Relaxed structures: PtTe

Films of PtTe with (10-10) faces were cut to different thicknesses. Each has the bulk's composition, and bare surfaces. The in-plane lattice was held at the bulk's, and all atoms relaxed.

The (10-10) surface of PtTe (P63/mmc), 7.3 Å film, relaxed in PBEsol:
8
Lattice="4.2215 0 0 0 5.5468 0 0 0 19.0967" pbc="T T F"
Te 0 1.387 6.646
Pt 2.111 0.002 7.772
Pt 2.111 2.772 7.772
Te 0 4.16 8.817
Te 2.111 1.387 10.28
Pt 0 2.775 11.325
Pt 0 5.545 11.325
Te 2.111 4.16 12.451

The (10-10) surface of PtTe (P63/mmc), 11.0 Å film, relaxed in PBEsol:
12
Lattice="4.2215 0 0 0 5.5468 0 0 0 22.7548" pbc="T T F"
Te 0 1.387 6.629
Pt 2.111 2.777 7.768
Pt 2.111 5.543 7.768
Te 0 4.16 8.846
Te 2.111 1.387 10.234
Pt 0 0 11.377
Pt 0 2.773 11.377
Te 2.111 4.16 12.521
Te 0 1.387 13.909
Pt 2.111 0.004 14.987
Pt 2.111 2.769 14.987
Te 0 4.16 16.126

The (10-10) surface of PtTe (P63/mmc), 14.6 Å film, relaxed in PBEsol:
16
Lattice="4.2215 0 0 0 5.5468 0 0 0 26.4128" pbc="T T F"
Te 0 1.387 6.635
Pt 2.111 2.783 7.76
Pt 2.111 5.537 7.76
Te 0 4.16 8.862
Te 2.111 1.387 10.221
Pt 0 2.777 11.35
Pt 0 5.543 11.35
Te 2.111 4.16 12.572
Te 0 1.387 13.841
Pt 2.111 0.003 15.063
Pt 2.111 2.77 15.063
Te 0 4.16 16.192
Te 2.111 1.387 17.551
Pt 0 0.01 18.652
Pt 0 2.764 18.652
Te 2.111 4.16 19.777

The (10-10) surface of PtTe (P63/mmc), 18.3 Å film, relaxed in PBEsol:
20
Lattice="4.2215 0 0 0 5.5468 0 0 0 30.0709" pbc="T T F"
Te 0 1.387 6.636
Pt 2.111 2.783 7.755
Pt 2.111 5.537 7.755
Te 0 4.16 8.863
Te 2.111 1.387 10.216
Pt 0 2.778 11.342
Pt 0 5.542 11.342
Te 2.111 4.16 12.573
Te 0 1.387 13.834
Pt 2.111 0 15.035
Pt 2.111 2.773 15.035
Te 0 4.16 16.237
Te 2.111 1.387 17.498
Pt 0 0.005 18.729
Pt 0 2.769 18.729
Te 2.111 4.16 19.854
Te 0 1.387 21.208
Pt 2.111 0.01 22.316
Pt 2.111 2.764 22.316
Te 0 4.16 23.434
